Relaxed structures: InGaSeTe

In InGaSeTe, every In atom was replaced by Na or Tl. Each began in the structure of InGaSeTe, and the atoms and the lattice relaxed within its symmetry.

InGaSeTe (P-6m2), relaxed in r2SCAN+D3(BJ) (our DFT code):
{"group": "P-6m2", "cell": {"a": 4.047, "c": 16.966}, "sites": [["Ga", "2g", 0, 0, 0.0714], ["In", "2h", "1/3", "2/3", 0.4178], ["Se", "2g", 0, 0, 0.3441], ["Te", "2h", "1/3", "2/3", 0.146]]}

InGaSeTe (P-6m2), relaxed in PBEsol+D3(BJ) (GPAW):
{"group": "P-6m2", "cell": {"a": 3.977, "c": 16.232}, "sites": [["Ga", "2g", 0, 0, 0.0744], ["In", "2h", "1/3", "2/3", 0.4155], ["Se", "2g", 0, 0, 0.3365], ["Te", "2h", "1/3", "2/3", 0.1542]]}

InGaSeTe (P-6m2), relaxed in LDA (CP2K):
{"group": "P-6m2", "cell": {"a": 4.009, "c": 16.611}, "sites": [["Ga", "2g", 0, 0, 0.0724], ["In", "2h", "1/3", "2/3", 0.4172], ["Se", "2g", 0, 0, 0.3412], ["Te", "2h", "1/3", "2/3", 0.149]]}

NaGaSeTe (P-6m2), unstable to distortion according to a learned potential, relaxed in r2SCAN+D3(BJ) (our DFT code):
{"group": "P-6m2", "cell": {"a": 4.113, "c": 16.979}, "sites": [["Ga", "2g", 0, 0, 0.0727], ["Na", "2h", "1/3", "2/3", 0.3911], ["Se", "2g", 0, 0, 0.3149], ["Te", "2h", "1/3", "2/3", 0.1438]]}

NaGaSeTe (P-6m2), unstable to distortion according to a learned potential, relaxed in PBE+D3(BJ) (our DFT code):
{"group": "P-6m2", "cell": {"a": 4.153, "c": 15.885}, "sites": [["Ga", "2g", 0, 0, 0.078], ["Na", "2h", "1/3", "2/3", 0.3944], ["Se", "2g", 0, 0, 0.316], ["Te", "2h", "1/3", "2/3", 0.1571]]}

NaGaSeTe (P-6m2), unstable to distortion according to a learned potential, relaxed in LDA (CP2K):
{"group": "P-6m2", "cell": {"a": 4.089, "c": 16.121}, "sites": [["Ga", "2g", 0, 0, 0.0758], ["Na", "2h", "1/3", "2/3", 0.3891], ["Se", "2g", 0, 0, 0.3101], ["Te", "2h", "1/3", "2/3", 0.1537]]}

TlGaSeTe (P-6m2), relaxed in r2SCAN+D3(BJ) (our DFT code):
{"group": "P-6m2", "cell": {"a": 4.102, "c": 16.904}, "sites": [["Ga", "2g", 0, 0, 0.0719], ["Se", "2g", 0, 0, 0.3376], ["Te", "2h", "1/3", "2/3", 0.145], ["Tl", "2h", "1/3", "2/3", 0.416]]}

TlGaSeTe (P-6m2), relaxed in PBEsol+D3(BJ) (GPAW):
{"group": "P-6m2", "cell": {"a": 4.029, "c": 16.13}, "sites": [["Ga", "2g", 0, 0, 0.0751], ["Se", "2g", 0, 0, 0.3293], ["Te", "2h", "1/3", "2/3", 0.1536], ["Tl", "2h", "1/3", "2/3", 0.4131]]}

TlGaSeTe (P-6m2), relaxed in r2SCAN+rVV10 (VASP):
{"group": "P-6m2", "cell": {"a": 4.103, "c": 16.854}, "sites": [["Ga", "2g", 0, 0, 0.0722], ["Se", "2g", 0, 0, 0.3369], ["Te", "2h", "1/3", "2/3", 0.146], ["Tl", "2h", "1/3", "2/3", 0.4158]]}

TlGaSeTe (P-6m2), relaxed in LDA (CP2K):
{"group": "P-6m2", "cell": {"a": 4.069, "c": 16.45}, "sites": [["Ga", "2g", 0, 0, 0.0733], ["Se", "2g", 0, 0, 0.3334], ["Te", "2h", "1/3", "2/3", 0.1489], ["Tl", "2h", "1/3", "2/3", 0.4143]]}

NaGaSeTe (P-6m2), held on the lattice of InGaSeTe, relaxed in r2SCAN+D3(BJ) (our DFT code):
{"group": "P-6m2", "cell": {"a": 4.048, "c": 16.959}, "sites": [["Ga", "2g", 0, 0, 0.0725], ["Na", "2h", "1/3", "2/3", 0.3956], ["Se", "2g", 0, 0, 0.3162], ["Te", "2h", "1/3", "2/3", 0.1455]]}

NaGaSeTe (P-6m2), held on the lattice of InGaSeTe, relaxed in PBE+D3(BJ) (our DFT code):
{"group": "P-6m2", "cell": {"a": 4.058, "c": 16.701}, "sites": [["Ga", "2g", 0, 0, 0.0742], ["Na", "2h", "1/3", "2/3", 0.3949], ["Se", "2g", 0, 0, 0.3124], ["Te", "2h", "1/3", "2/3", 0.1515]]}

NaGaSeTe (P-6m2), held on the lattice of InGaSeTe, relaxed in LDA (CP2K):
{"group": "P-6m2", "cell": {"a": 4.011, "c": 16.599}, "sites": [["Ga", "2g", 0, 0, 0.0735], ["Na", "2h", "1/3", "2/3", 0.3907], ["Se", "2g", 0, 0, 0.3085], ["Te", "2h", "1/3", "2/3", 0.1511]]}
